Relaxed structures: ZrS2O6

In ZrS2O6, every Zr atom was replaced by Ti, Sn or Hf. Each began in the structure of ZrS2O6, and the atoms and the lattice relaxed within its symmetry.

ZrS2O6 (P-3m1), relaxed in optPBE-vdW (VASP):
{"group": "P-3m1", "cell": {"a": 5.384, "c": 5.5}, "sites": [["O", "6i", 0.1828, 0.3656, 0.2182], ["S", "2d", "1/3", "2/3", 0.3349], ["Zr", "1a", 0, 0, 0]]}

ZrS2O6 (P-3m1), relaxed in LDA (ABINIT):
{"group": "P-3m1", "cell": {"a": 5.296, "c": 5.264}, "sites": [["O", "6i", 0.1828, 0.3656, 0.2228], ["S", "2d", "1/3", "2/3", 0.3448], ["Zr", "1a", 0, 0, 0]]}

ZrS2O6 (P-3m1), relaxed in optB88-vdW (SIESTA):
{"group": "P-3m1", "cell": {"a": 5.411, "c": 5.21}, "sites": [["O", "6i", 0.1809, 0.3619, 0.2302], ["S", "2d", "1/3", "2/3", 0.3562], ["Zr", "1a", 0, 0, 0]]}

TiS2O6 (P-3m1), unstable to distortion according to a learned potential, relaxed in rev-vdW-DF2 (VASP) (doubtful: two programs disagree under rev-vdW-DF2):
{"group": "P-3m1", "cell": {"a": 5.17, "c": 5.324}, "sites": [["O", "6i", 0.1767, 0.3534, 0.212], ["S", "2d", "1/3", "2/3", 0.3292], ["Ti", "1a", 0, 0, 0]]}

TiS2O6 (P-3m1), unstable to distortion according to a learned potential, relaxed in LDA (ABINIT):
{"group": "P-3m1", "cell": {"a": 5.099, "c": 5.198}, "sites": [["O", "6i", 0.1765, 0.3531, 0.213], ["S", "2d", "1/3", "2/3", 0.3333], ["Ti", "1a", 0, 0, 0]]}

TiS2O6 (P-3m1), unstable to distortion according to a learned potential, relaxed in optB88-vdW (SIESTA):
{"group": "P-3m1", "cell": {"a": 5.218, "c": 5.152}, "sites": [["O", "6i", 0.1747, 0.3495, 0.2203], ["S", "2d", "1/3", "2/3", 0.3435], ["Ti", "1a", 0, 0, 0]]}

SnS2O6 (P-3m1), unstable to distortion according to a learned potential, relaxed in rev-vdW-DF2 (VASP) (doubtful: two programs disagree under rev-vdW-DF2):
{"group": "P-3m1", "cell": {"a": 5.245, "c": 5.62}, "sites": [["O", "6i", 0.177, 0.354, 0.2273], ["S", "2d", "1/3", "2/3", 0.3306], ["Sn", "1a", 0, 0, 0]]}

SnS2O6 (P-3m1), unstable to distortion according to a learned potential, relaxed in LDA (ABINIT):
{"group": "P-3m1", "cell": {"a": 5.174, "c": 5.503}, "sites": [["O", "6i", 0.1769, 0.3538, 0.2282], ["S", "2d", "1/3", "2/3", 0.3344], ["Sn", "1a", 0, 0, 0]]}

SnS2O6 (P-3m1), unstable to distortion according to a learned potential, relaxed in optB88-vdW (SIESTA):
{"group": "P-3m1", "cell": {"a": 5.322, "c": 5.523}, "sites": [["O", "6i", 0.1744, 0.3488, 0.2437], ["S", "2d", "1/3", "2/3", 0.3448], ["Sn", "1a", 0, 0, 0]]}

HfS2O6 (P-3m1), unstable to distortion according to a learned potential, relaxed in rev-vdW-DF2 (VASP) (doubtful: two programs disagree under rev-vdW-DF2):
{"group": "P-3m1", "cell": {"a": 5.317, "c": 5.402}, "sites": [["Hf", "1a", 0, 0, 0], ["O", "6i", 0.1817, 0.3634, 0.2193], ["S", "2d", "1/3", "2/3", 0.3382]]}

HfS2O6 (P-3m1), unstable to distortion according to a learned potential, relaxed in optPBE-vdW (VASP):
{"group": "P-3m1", "cell": {"a": 5.342, "c": 5.511}, "sites": [["Hf", "1a", 0, 0, 0], ["O", "6i", 0.1817, 0.3635, 0.2166], ["S", "2d", "1/3", "2/3", 0.3329]]}

HfS2O6 (P-3m1), unstable to distortion according to a learned potential, relaxed in LDA (ABINIT):
{"group": "P-3m1", "cell": {"a": 5.246, "c": 5.28}, "sites": [["Hf", "1a", 0, 0, 0], ["O", "6i", 0.1815, 0.363, 0.2202], ["S", "2d", "1/3", "2/3", 0.3419]]}

HfS2O6 (P-3m1), unstable to distortion according to a learned potential, relaxed in optB88-vdW (SIESTA):
{"group": "P-3m1", "cell": {"a": 5.371, "c": 5.223}, "sites": [["Hf", "1a", 0, 0, 0], ["O", "6i", 0.1799, 0.3598, 0.2288], ["S", "2d", "1/3", "2/3", 0.354]]}

TiS2O6 (P-3m1), held on the lattice of ZrS2O6, relaxed in r2SCAN+D3(BJ) (VASP) (doubtful: two programs disagree under rev-vdW-DF2):
{"group": "P-3m1", "cell": {"a": 5.332, "c": 5.32}, "sites": [["O", "6i", 0.1801, 0.3603, 0.2007], ["S", "2d", "1/3", "2/3", 0.3125], ["Ti", "1a", 0, 0, 0]]}

TiS2O6 (P-3m1), held on the lattice of ZrS2O6, relaxed in rev-vdW-DF2 (VASP) (doubtful: two programs disagree under rev-vdW-DF2):
{"group": "P-3m1", "cell": {"a": 5.36, "c": 5.394}, "sites": [["O", "6i", 0.1795, 0.359, 0.1995], ["S", "2d", "1/3", "2/3", 0.3113], ["Ti", "1a", 0, 0, 0]]}

TiS2O6 (P-3m1), held on the lattice of ZrS2O6, relaxed in LDA (ABINIT):
{"group": "P-3m1", "cell": {"a": 5.296, "c": 5.265}, "sites": [["O", "6i", 0.1796, 0.3592, 0.1986], ["S", "2d", "1/3", "2/3", 0.3131], ["Ti", "1a", 0, 0, 0]]}

TiS2O6 (P-3m1), held on the lattice of ZrS2O6, relaxed in optB88-vdW (SIESTA):
{"group": "P-3m1", "cell": {"a": 5.411, "c": 5.21}, "sites": [["O", "6i", 0.1772, 0.3545, 0.2086], ["S", "2d", "1/3", "2/3", 0.3259], ["Ti", "1a", 0, 0, 0]]}
